Relaxed structures: ScIn2Ga3N6

The amount of Pb in ScIn2Ga3N6 was varied, by putting it in place of one Ga atom (site 2 of 3) in cells of 48 and 24 atoms. In each cell the atoms and the lattice relaxed.

Pb substituting for Ga (site 2 of 3) in ScIn2Ga3N6 (P3m1), 8.33% Pb, relaxed in r2SCAN:
{"group": "P3m1", "cell": {"a": 6.778, "c": 16.387}, "sites": [["Ga", "1a", 0, 0, 0.3237], ["Ga", "1c", "2/3", "1/3", 0.8417], ["Ga", "3d", 0.0022, 0.5011, 0.9977], ["Ga", "3d", 0.1694, 0.3387, 0.8385], ["Ga", "3d", 0.501, 0.0021, 0.3257], ["In", "1a", 0, 0, 0.6751], ["In", "1c", "2/3", "1/3", 0.4931], ["In", "3d", 0.1661, 0.3322, 0.4927], ["In", "3d", 0.5007, 0.0014, 0.6727], ["N", "1a", 0, 0, 0.2043], ["N", "1a", 0, 0, 0.5428], ["N", "1a", 0, 0, 0.8658], ["N", "1c", "2/3", "1/3", 0.0338], ["N", "1c", "2/3", "1/3", 0.3599], ["N", "1c", "2/3", "1/3", 0.7234], ["N", "3d", 0.0003, 0.5002, 0.5412], ["N", "3d", 0.0006, 0.5003, 0.8775], ["N", "3d", 0.1663, 0.3325, 0.3583], ["N", "3d", 0.168, 0.3361, 0.7213], ["N", "3d", 0.184, 0.368, 0.0403], ["N", "3d", 0.5018, 0.0035, 0.2078], ["Pb", "1a", 0, 0, 0.0017], ["Sc", "1c", "2/3", "1/3", 0.1652], ["Sc", "3d", 0.1693, 0.3387, 0.1696]]}

Pb substituting for Ga (site 2 of 3) in ScIn2Ga3N6 (P3m1), 8.33% Pb, relaxed in PBEsol:
{"group": "P3m1", "cell": {"a": 6.762, "c": 16.355}, "sites": [["Ga", "1a", 0, 0, 0.3236], ["Ga", "1c", "2/3", "1/3", 0.8417], ["Ga", "3d", 0.0014, 0.5007, 0.9981], ["Ga", "3d", 0.1694, 0.3388, 0.8387], ["Ga", "3d", 0.501, 0.0021, 0.3256], ["In", "1a", 0, 0, 0.6746], ["In", "1c", "2/3", "1/3", 0.4929], ["In", "3d", 0.1661, 0.3322, 0.4924], ["In", "3d", 0.5006, 0.0013, 0.6724], ["N", "1a", 0, 0, 0.2038], ["N", "1a", 0, 0, 0.5426], ["N", "1a", 0, 0, 0.8665], ["N", "1c", "2/3", "1/3", 0.0344], ["N", "1c", "2/3", "1/3", 0.3598], ["N", "1c", "2/3", "1/3", 0.7233], ["N", "3d", 0.0004, 0.5002, 0.5411], ["N", "3d", 0.0005, 0.5002, 0.8777], ["N", "3d", 0.1663, 0.3325, 0.358], ["N", "3d", 0.1679, 0.3358, 0.7213], ["N", "3d", 0.1836, 0.3671, 0.0408], ["N", "3d", 0.5018, 0.0036, 0.2072], ["Pb", "1a", 0, 0, 0.0022], ["Sc", "1c", "2/3", "1/3", 0.1652], ["Sc", "3d", 0.1693, 0.3386, 0.1698]]}

Pb substituting for Ga (site 2 of 3) in ScIn2Ga3N6 (P3m1), 16.7% Pb, spin-polarized, relaxed in r2SCAN:
24
Lattice="1.699 -2.9427 0 -3.3979 0 0 0 0 -33.3464" pbc="T T T"
Ga 0 -1.962 -33.312
N 0 -1.962 -31.36
Ga 0 0 -30.81
N 0 0 -28.873
In 0 -1.962 -28.104
N 0 -1.962 -25.939
In 0 0 -25.151
N 0 0 -22.958
Ga 0 -1.962 -22.404
N 0 -1.962 -20.476
Sc 0 0 -19.844
N 0 0 -17.728
Pb 0 -1.962 -16.632
N 0 -1.962 -14.156
Ga 0 0 -13.623
N 0 0 -11.687
In 0 -1.962 -10.916
N 0 -1.962 -8.752
In 0 0 -7.965
N 0 0 -5.772
Ga 0 -1.962 -5.217
N 0 -1.962 -3.288
Sc 0 0 -2.655
N 0 0 -0.538

Pb substituting for Ga (site 2 of 3) in ScIn2Ga3N6 (P3m1), 16.7% Pb, spin-polarized, relaxed in PBEsol (doubtful):
24
Lattice="1.6949 -2.9356 0 -3.3898 0 0 0 0 -33.2869" pbc="T T T"
Ga 0 -1.957 -33.263
N 0 -1.957 -31.308
Ga 0 0 -30.759
N 0 0 -28.82
In 0 -1.957 -28.048
N 0 -1.957 -25.889
In 0 0 -25.102
N 0 0 -22.914
Ga 0 -1.957 -22.362
N 0 -1.957 -20.432
Sc 0 0 -19.808
N 0 0 -17.706
Pb 0 -1.957 -16.602
N 0 -1.957 -14.133
Ga 0 0 -13.606
N 0 0 -11.673
In 0 -1.957 -10.891
N 0 -1.957 -8.739
In 0 0 -7.945
N 0 0 -5.761
Ga 0 -1.957 -5.204
N 0 -1.957 -3.274
Sc 0 0 -2.648
N 0 0 -0.545
